Relaxed structures: RuIrBr6

In RuIrBr6, one Br atom in 18 was replaced by S, Te or I. All runs used one cell of 24 atoms, in which the atoms and the lattice relaxed.

RuIrBr6 (P-31m), relaxed in r2SCAN+rVV10 (VASP):
{"group": "P-31m", "cell": {"a": 6.49, "c": 5.851}, "sites": [["Br", "6k", 0, 0.3135, 0.2523], ["Ir", "1b", 0, 0, 0.5], ["Ru", "1a", 0, 0, 0]]}

S substituting for Br in RuIrBr6 (P-31m), 1 in 18, relaxed in PBE+D3(BJ) (VASP):
24
Lattice="6.4274 -0.0212 5.9072 -3.2032 5.5482 5.8756 -3.1954 -5.5768 5.9072" pbc="T T T"
Ir -0.024 0.042 2.958
Br -2.196 3.803 4.346
Br -2.211 -3.815 4.419
Br -2.028 0.023 4.44
Br 4.41 0.007 4.419
Br 0.994 1.767 4.44
Br 1.031 -1.786 4.492
Ru -0.003 0.005 5.917
Br -1.01 -1.78 7.38
Br 2.047 -0.015 7.38
Br -1.015 1.758 7.414
Ir 0.01 -0.018 8.841
Br 1.037 -1.797 10.28
Br -2.024 -0.033 10.292
Br 1.04 1.737 10.292
Ru 0.019 -0.033 11.747
Ru 3.191 -5.527 11.879
Br -0.979 -1.793 13.241
Br 2.042 -0.049 13.241
Br -0.993 1.72 13.234
S 2.349 -4.069 13.293
Br -4.35 -0.036 13.297
Br 2.206 3.749 13.297
Ir 0.017 -0.03 14.711

S substituting for Br in RuIrBr6 (P-31m), 1 in 18, relaxed in r2SCAN+rVV10 (VASP):
24
Lattice="6.4335 -0.0561 6.0337 -3.1873 5.5206 5.9479 -3.1682 -5.5997 6.0337" pbc="T T T"
Ir -0.022 0.038 3.069
Br -2.218 3.842 4.317
Br -2.221 -3.864 4.449
Br 4.456 -0.008 4.449
Br 1.014 -1.756 4.645
Br -1.97 0.002 4.622
Br 0.983 1.707 4.622
Ru 0.018 -0.031 6.173
Br -0.988 -1.839 7.596
Br 2.087 -0.063 7.596
Br -0.998 1.728 7.64
Ir 0.035 -0.061 9.034
Br 1.075 -1.861 10.426
Br -2.014 -0.077 10.448
Br 1.074 1.705 10.448
Ru 0.05 -0.086 11.861
Ru 3.207 -5.554 12.112
Br -0.933 -1.839 13.389
Br 2.059 -0.111 13.389
Br -0.949 1.644 13.393
Br -4.343 -0.116 13.543
Br 2.272 3.703 13.543
S 2.437 -4.222 13.601
Ir 0.054 -0.093 14.875

Te substituting for Br in RuIrBr6 (P-31m), 1 in 18, relaxed in PBE+D3(BJ) (VASP):
24
Lattice="6.3951 -0.0417 5.9183 -3.239 5.6101 5.924 -3.1614 -5.5592 5.9183" pbc="T T T"
Ir -0.031 0.054 2.987
Br -2.156 -3.818 4.417
Br 4.384 -0.042 4.417
Br -2.214 3.835 4.403
Br 1.049 -1.817 4.496
Br -2.033 0 4.471
Br 1.016 1.761 4.471
Ru 0.009 -0.016 5.909
Br -0.988 -1.794 7.399
Br 2.048 -0.041 7.399
Br -1.007 1.745 7.411
Ir 0.008 -0.013 8.861
Br 1.026 -1.778 10.34
Br -2.021 -0.015 10.316
Br 1.023 1.743 10.316
Ru 0 0 11.799
Ru 3.187 -5.519 11.904
Te 2.146 -3.717 13.332
Br -1.025 -1.736 13.305
Br 2.016 0.02 13.305
Br -1.009 1.747 13.293
Br -4.385 0.069 13.37
Br 2.133 3.832 13.37
Ir -0.004 0.006 14.79

Te substituting for Br in RuIrBr6 (P-31m), 1 in 18, relaxed in r2SCAN+rVV10 (VASP):
24
Lattice="6.4233 -0.0366 5.9322 -3.2531 5.6345 5.9427 -3.1799 -5.581 5.9322" pbc="T T T"
Ru -0.053 0.092 0.096
Ir -0.035 0.06 3.018
Br -2.18 -3.856 4.425
Br 4.429 -0.04 4.425
Br -2.24 3.879 4.432
Br 1.05 -1.818 4.513
Br -2.037 0.002 4.491
Br 1.017 1.766 4.491
Ru 0.009 -0.015 5.922
Br -0.987 -1.791 7.418
Br 2.044 -0.04 7.418
Br -1.008 1.745 7.428
Ir 0.005 -0.009 8.873
Br 1.024 -1.773 10.344
Br -2.022 -0.009 10.32
Br 1.019 1.747 10.32
Ru -0.003 0.004 11.806
Br -1.025 -1.724 13.33
Br 2.005 0.026 13.33
Br -1.007 1.744 13.316
Te 2.164 -3.748 13.384
Br -4.424 0.073 13.432
Br 2.148 3.868 13.432
Ir -0.006 0.011 14.818

I substituting for Br in RuIrBr6 (P-31m), 1 in 18, relaxed in PBE+D3(BJ) (VASP):
24
Lattice="6.4829 -0.0077 5.8605 -3.2795 5.6803 5.8947 -3.2348 -5.6182 5.8605" pbc="T T T"
Ir 0 0.001 2.95
Br -2.201 -3.873 4.368
Br 1.03 -1.783 4.423
Br -2.034 -0.021 4.412
Br 4.454 -0.03 4.368
Br 1.035 1.751 4.412
Br -2.251 3.899 4.399
Ru 0.004 -0.007 5.879
Br -1.024 1.774 7.334
Br -1.02 -1.755 7.366
Br 2.03 0.006 7.366
Ir -0.014 0.024 8.808
Br 1 -1.732 10.28
Br -2.059 0.037 10.253
Br 0.997 1.801 10.253
Ru -0.029 0.05 11.734
I 2.149 -3.721 13.197
Br -1.072 -1.699 13.21
Br -4.485 0.057 13.238
Br 2.008 0.078 13.21
Br -1.045 1.81 13.213
Br 2.193 3.913 13.238
Ir -0.027 0.047 14.671
Ru -0.032 0.055 17.612

I substituting for Br in RuIrBr6 (P-31m), 1 in 18, relaxed in r2SCAN+rVV10 (VASP):
24
Lattice="6.511 -0.0075 5.8572 -3.293 5.7036 5.8908 -3.249 -5.6424 5.8572" pbc="T T T"
Ir -0.001 0.003 2.948
Br -2.215 -3.9 4.361
Br 1.029 -1.782 4.413
Br -2.032 -0.023 4.408
Br 4.485 -0.032 4.361
Br 1.036 1.748 4.408
Br -2.267 3.926 4.396
Ru 0.005 -0.009 5.875
Br -1.022 1.771 7.333
Br -1.017 -1.755 7.366
Br 2.028 0.003 7.366
Ir -0.014 0.024 8.802
Br -2.057 0.037 10.241
Br 0.996 1.8 10.241
Br 0.999 -1.73 10.267
Ru 3.26 -5.647 11.714
Ru -0.029 0.049 11.725
I 2.163 -3.746 13.195
Br -1.071 -1.698 13.205
Br -4.515 0.057 13.235
Br 2.006 0.079 13.205
Br -1.043 1.807 13.209
Br 2.208 3.939 13.235
Ir -0.026 0.045 14.662
